Relaxed structures: NbSi7C8

The amount of Ga in NbSi7C8 was varied, by putting it in place of one Si atom (site 6 of 7) in cells of 48 and 16 atoms. In each cell the atoms and the lattice relaxed.

Ga substituting for Si (site 6 of 7) in NbSi7C8 (P3m1), 4.76% Ga, relaxed in LDA (GPAW) (doubtful):
{"group": "P31m", "cell": {"a": 5.365, "c": 20.588}, "sites": [["C", "1a", 0, 0, 0.005], ["C", "1a", 0, 0, 0.2493], ["C", "1a", 0, 0, 0.4921], ["C", "1a", 0, 0, 0.7535], ["C", "2b", "1/3", "2/3", 0.0068], ["C", "2b", "1/3", "2/3", 0.2491], ["C", "2b", "1/3", "2/3", 0.4919], ["C", "2b", "1/3", "2/3", 0.7631], ["C", "3c", 0, 0.3328, 0.1273], ["C", "3c", 0, 0.3338, 0.6129], ["C", "3c", 0, 0.6465, 0.8847], ["C", "3c", 0, 0.6666, 0.3703], ["Ga", "1a", 0, 0, 0.8553], ["Nb", "3c", 0, 0.3394, 0.7155], ["Si", "1a", 0, 0, 0.0968], ["Si", "1a", 0, 0, 0.3404], ["Si", "1a", 0, 0, 0.5838], ["Si", "2b", "1/3", "2/3", 0.0976], ["Si", "2b", "1/3", "2/3", 0.3403], ["Si", "2b", "1/3", "2/3", 0.5837], ["Si", "2b", "1/3", "2/3", 0.8568], ["Si", "3c", 0, 0.333, 0.2188], ["Si", "3c", 0, 0.664, 0.9757], ["Si", "3c", 0, 0.6669, 0.4618]]}

Ga substituting for Si (site 6 of 7) in NbSi7C8 (P3m1), 14.3% Ga, relaxed in LDA (GPAW) (doubtful):
16
Lattice="-1.555 2.6934 0 -1.555 -2.6934 0 0 0 20.8168" pbc="T T T"
C 0 0 0.211
Si 0 0 2.088
C -1.555 -0.898 2.705
Si -1.555 -0.898 4.588
C 0 0 5.211
Si 0 0 7.088
C -1.555 0.898 7.703
Si -1.555 0.898 9.587
C 0 0 10.208
Si 0 0 12.094
C -1.555 -0.898 12.694
Nb -1.555 -0.898 14.808
C 0 0 15.686
Ga 0 0 17.764
C -1.555 0.898 18.545
Si -1.555 0.898 20.392
